Relaxed structures: ZnSiN2

In ZnSiN2, one N atom in 16 (site 2 of 2) was replaced by Ge or Sb. All runs used one cell of 32 atoms, in which the atoms and the lattice relaxed.

Ge substituting for N (site 2 of 2) in ZnSiN2 (Pna21), 1 in 16, spin-polarized, relaxed in HSE06:
32
Lattice="-5.3788 0.0535 5.0491 5.4179 -0.0005 5.0899 -0.0127 6.3967 5.1024" pbc="T T T"
Ge 0.49 0.802 1.941
Si -0.578 2.59 2.641
N -2.915 0.655 4.257
N 2.534 0.652 4.369
N -0.348 2.632 4.382
Zn 0.505 0.832 4.985
Zn -2.27 2.429 5.11
Zn 3.205 2.445 5.128
Si 0.379 4.033 5.108
N 0.342 3.835 6.838
N 0.658 1.02 7.159
N -1.962 2.296 7.157
N 3.179 2.37 7.2
Si 2.366 0.853 7.607
Si -0.288 2.443 7.607
Zn -3.209 3.976 7.636
Si -2.792 0.855 7.665
Zn 2.189 4.116 7.658
Zn -0.7 5.309 7.691
N -0.25 2.642 9.356
N 4.764 5.343 9.639
N 2.099 4.218 9.732
N -3.291 4.252 9.696
N -0.595 5.416 9.711
Zn 0.467 0.743 9.757
Si 0.41 4.036 10.185
Si -2.287 5.64 10.182
Si 3.108 5.588 10.205
N 0.309 3.922 11.935
N -2.238 5.817 11.931
N 2.935 5.777 11.94
Zn -0.375 5.656 12.635

Ge substituting for N (site 2 of 2) in ZnSiN2 (Pna21), 1 in 16, spin-polarized, relaxed in PBEsol:
32
Lattice="-5.3709 0.0454 5.0551 5.4051 -0.0021 5.0907 -0.0114 6.3604 5.0999" pbc="T T T"
Ge 0.467 0.768 1.932
Si -0.574 2.572 2.638
N -2.918 0.66 4.263
N 2.514 0.66 4.38
N -0.357 2.603 4.39
Zn 0.501 0.823 4.982
Zn -2.269 2.412 5.117
Zn 3.196 2.431 5.133
Si 0.387 4.008 5.106
N 0.349 3.823 6.845
N 0.647 1 7.137
N -1.977 2.292 7.148
N 3.162 2.369 7.186
Si 2.355 0.846 7.604
Si -0.297 2.423 7.605
Zn -3.192 3.946 7.647
Si -2.81 0.846 7.672
Zn 2.185 4.094 7.665
Zn -0.708 5.267 7.712
N -0.266 2.609 9.362
N 4.766 5.324 9.625
N -3.275 4.207 9.69
N 2.105 4.175 9.718
N -0.585 5.39 9.712
Zn 0.466 0.741 9.773
Si 0.416 4.002 10.192
Si -2.281 5.603 10.189
Si 3.106 5.553 10.204
N 0.325 3.9 11.949
N 2.932 5.724 11.945
N -2.23 5.765 11.944
Zn -0.371 5.624 12.646

Ge substituting for N (site 2 of 2) in ZnSiN2 (Pna21), 1 in 16, spin-polarized, relaxed in r2SCAN:
32
Lattice="-5.3738 0.0516 5.0522 5.4099 -0.0017 5.0899 -0.0138 6.3837 5.1021" pbc="T T T"
Ge 0.482 0.791 1.942
Si -0.575 2.583 2.639
N -2.916 0.655 4.259
N 2.527 0.653 4.37
N -0.353 2.623 4.383
Zn 0.501 0.829 4.984
Zn -2.271 2.423 5.112
Zn 3.195 2.439 5.128
Si 0.38 4.022 5.108
N 0.342 3.829 6.839
N 0.652 1.015 7.152
N -1.968 2.292 7.154
N 3.171 2.367 7.195
Si 2.357 0.85 7.608
Si -0.294 2.437 7.608
Zn -3.199 3.967 7.64
Si -2.799 0.85 7.667
Zn 2.187 4.106 7.659
Zn -0.698 5.302 7.696
N -0.257 2.632 9.358
N 4.761 5.335 9.637
N -3.286 4.237 9.695
N 2.098 4.203 9.727
N -0.593 5.405 9.711
Zn 0.462 0.745 9.779
Si 0.41 4.024 10.188
Si -2.284 5.627 10.185
Si 3.103 5.575 10.205
N 0.311 3.914 11.939
N -2.235 5.799 11.935
N 2.93 5.76 11.941
Zn -0.372 5.646 12.644

Sb substituting for N (site 2 of 2) in ZnSiN2 (Pna21), 1 in 16, relaxed in HSE06:
32
Lattice="-5.4087 0.0383 5.0952 5.4326 -0.0198 5.12 -0.0227 6.4189 5.1191" pbc="T T T"
Sb 0.452 0.734 1.9
N -2.883 0.637 4.261
N 2.571 0.645 4.415
N -0.355 2.641 4.403
Zn 0.495 0.807 4.995
Zn -2.289 2.417 5.149
Si 0.364 4.051 5.13
Zn 3.221 2.459 5.154
N 0.324 3.828 6.86
N 0.659 1.005 7.219
N -1.974 2.275 7.206
N 3.165 2.376 7.24
Si -0.294 2.442 7.642
Si 2.382 0.827 7.65
Zn -3.246 3.985 7.694
Zn 2.159 4.124 7.71
Si -2.75 0.825 7.764
Si 4.807 2.641 7.791
Zn -0.767 5.227 7.827
N -0.277 2.668 9.381
Zn 0.487 0.765 9.708
N 4.763 5.333 9.671
N 2.085 4.212 9.795
N -3.329 4.256 9.766
N -0.626 5.393 9.829
Si 0.392 4.023 10.262
Si -2.314 5.643 10.254
Si 3.113 5.582 10.262
N 0.29 3.911 12.024
N -2.269 5.811 12.017
N 2.918 5.762 11.998
Zn -0.389 5.653 12.702

Sb substituting for N (site 2 of 2) in ZnSiN2 (Pna21), 1 in 16, relaxed in PBEsol:
32
Lattice="-5.399 0.0314 5.0992 5.422 -0.0185 5.1231 -0.0184 6.385 5.1192" pbc="T T T"
Sb 0.437 0.713 1.898
N -2.89 0.644 4.266
N 2.552 0.652 4.429
N -0.362 2.613 4.417
Zn 0.494 0.802 5.006
Si 0.375 4.029 5.131
Zn -2.287 2.401 5.156
Zn 3.215 2.447 5.163
N 0.337 3.821 6.87
N 0.651 0.989 7.191
N -1.983 2.275 7.196
N 3.151 2.378 7.229
Si 2.373 0.823 7.647
Si -0.297 2.426 7.641
Zn -3.225 3.955 7.706
Zn 2.16 4.107 7.719
Si -2.755 0.82 7.773
Si 4.798 2.633 7.797
Zn -0.776 5.185 7.84
N -0.287 2.633 9.39
Zn 0.486 0.758 9.724
N 4.767 5.316 9.66
N -3.308 4.215 9.761
N 2.095 4.17 9.785
N -0.612 5.371 9.824
Si 0.401 3.993 10.269
Si 3.114 5.548 10.264
Si -2.304 5.609 10.26
N 0.311 3.897 12.039
N 2.918 5.713 12.006
N -2.253 5.763 12.029
Zn -0.378 5.629 12.716

Sb substituting for N (site 2 of 2) in ZnSiN2 (Pna21), 1 in 16, relaxed in r2SCAN:
32
Lattice="-5.4065 0.0382 5.0983 5.4291 -0.0192 5.1218 -0.0229 6.4114 5.1218" pbc="T T T"
Sb 0.447 0.729 1.905
N -2.887 0.638 4.264
N 2.568 0.648 4.418
N -0.361 2.636 4.407
Zn 0.493 0.809 5.004
Si 0.366 4.044 5.132
Zn -2.29 2.414 5.153
Zn 3.214 2.457 5.157
N 0.327 3.826 6.864
N 0.655 1.003 7.212
N -1.977 2.276 7.204
N 3.159 2.377 7.239
Si -0.297 2.441 7.646
Si 2.375 0.827 7.653
Zn -3.237 3.981 7.7
Zn 2.16 4.119 7.714
Si -2.75 0.824 7.767
Si 4.803 2.642 7.794
Zn -0.771 5.219 7.83
N -0.281 2.661 9.386
Zn 0.484 0.767 9.727
N 4.763 5.329 9.673
N -3.324 4.246 9.768
N 2.085 4.203 9.794
N -0.624 5.389 9.829
Si 0.393 4.018 10.267
Si -2.31 5.635 10.259
Si 3.111 5.575 10.265
N 0.294 3.912 12.031
N -2.262 5.801 12.024
N 2.914 5.752 12.003
Zn -0.383 5.651 12.716
